Ba5N4 (Cmce)

This crystal was modelled from Ba5P4 (Cmce) by replacing P by N.

Structure relaxed by r2SCAN in the program VASP. Also run on that structure: the hybrid HSE06 (VASP). Relaxed separately: PBEsol (VASP) and the machine-learned potential SevenNet-0+D3(BJ).

Computing times, on virtual CPUs of a shared AMD EPYC server
Method | k-points | One run
r2SCAN (VASP) | 3×3×3 | 6.6 min on 6 CPUs
PBEsol (VASP) | 3×3×3 | 5.8 min on 2 CPUs
LAK (VASP) | 3×3×3 | 13 min on 2 CPUs
HLE17 (VASP) | 3×3×3 | 48 min on 2 CPUs
HSE06 (VASP) | 2×2×2 | 5.7 min on 16 CPUs
SevenNet-0+D3(BJ) | n/a | under 1 s on 1 CPU
One run is the wall time to compute the 18-atom cell from scratch, at fixed geometry with those k-points, plus any analysis of its bands, orbitals and charges, which differs between methods.

A machine-learned potential finds that this structure, once disturbed, distorts and gains at least 183 meV per atom.

Band gap (eV): r2SCAN gives 0.53, HSE06 gives 0.99, PBEsol gives 0.21
Formation energy (eV/atom): r2SCAN gives −0.439, PBEsol gives −0.419, SevenNet-0+D3(BJ) gives −0.407
Volume per atom (Å³): r2SCAN gives 22.62, PBEsol gives 21.74, SevenNet-0+D3(BJ) gives 23.50
Bulk modulus (GPa): SevenNet-0+D3(BJ) gives 30
Harmonic-mean electron mass (m_e): r2SCAN gives 0.678
Harmonic-mean hole mass (m_e): r2SCAN gives 0.62

In r2SCAN the gap is indirect; the valence edge is mainly N p; the conduction edge is mainly Ba d.

At 0 K, SevenNet-0+D3(BJ) finds it unstable, with imaginary vibration at the zone centre (down to 47i cm⁻¹).

{"space_group": "Cmce (No. 64)", "abc_angstrom": [14.546, 6.948, 8.056], "angles": [90, 90, 90], "sites": [["N", "8d", 0.2015, 0, 0], ["N", "8f", 0, 0.4049, 0.0347], ["Ba", "4a", 0, 0, 0], ["Ba", "16g", 0.349, 0.1667, 0.1499]]}